Crystal record: VCo4Ge6 (I-42m)

This crystal was built from HfCo4Ge6 (I-42m) by replacing Hf by V.

Structure relaxed by r2SCAN in the program VASP. Relaxed separately: PBEsol (GPAW) and the machine-learned potential PET-OMat-S.

Computing times, on virtual CPUs of a shared Intel Xeon server
Method | k-points | One run
r2SCAN (VASP) | 7×7×7 | not given
r2SCAN (GPAW) | 7×7×7 | 6.2 min on 8 CPUs
PBEsol (GPAW) | 7×7×7 | 2.7 min on 8 CPUs
PET-OMat-S | n/a | under 1 s on 1 CPU
One run is the wall time to compute the 11-atom cell from scratch, at fixed geometry with those k-points, plus any analysis of its bands, orbitals and charges, which differs between methods.

r2SCAN tends to overstate a metal's moments. The density of states is a broadened average over interpolated bands, and can be 20% or more from the value at the Fermi level itself. The spins were started parallel, and another order may lie lower. A review of the runs doubts the density of states, as the average over energy may be far from the value at the Fermi level itself, and can even change the other way.

The crystal is tetragonal (I-42m). Its primitive cell in POSCAR format:
VCo4Ge6
1.0
0 4.2501 -4.3066
0 4.2501 4.3066
4.3066 -4.2501 0
Co Ge V
4 6 1
Direct
0.6005 0.6005 0.355
0.3995 0.7545 0
0.2455 0.2455 0.645
0.7545 0.3995 0
0.5 0 0.5
0 0.5 0.5
0.8765 0.8765 0.3268
0.1235 0.4503 0
0.5497 0.5497 0.6732
0.4503 0.1235 0
0 0 0

Property | Method and value
Formation energy (eV/atom) | r2SCAN gives −0.059, PBEsol gives −0.194, PET-OMat-S gives −0.116
Spin moment per atom (μB) | r2SCAN gives 0.30, PBEsol gives 0.27
Volume per atom (Å³) | r2SCAN gives 14.33, PBEsol gives 14.20, PET-OMat-S gives 14.66
Bulk modulus (GPa) | PET-OMat-S gives 141
Density of states within 0.4 eV of E_F (states/eV per atom) | r2SCAN gives 0.48, PBEsol gives 0.65

It has no band gap in r2SCAN, and the states at the Fermi level are mainly Co d and V d.

At 0 K, PET-OMat-S finds no imaginary vibration at the zone centre.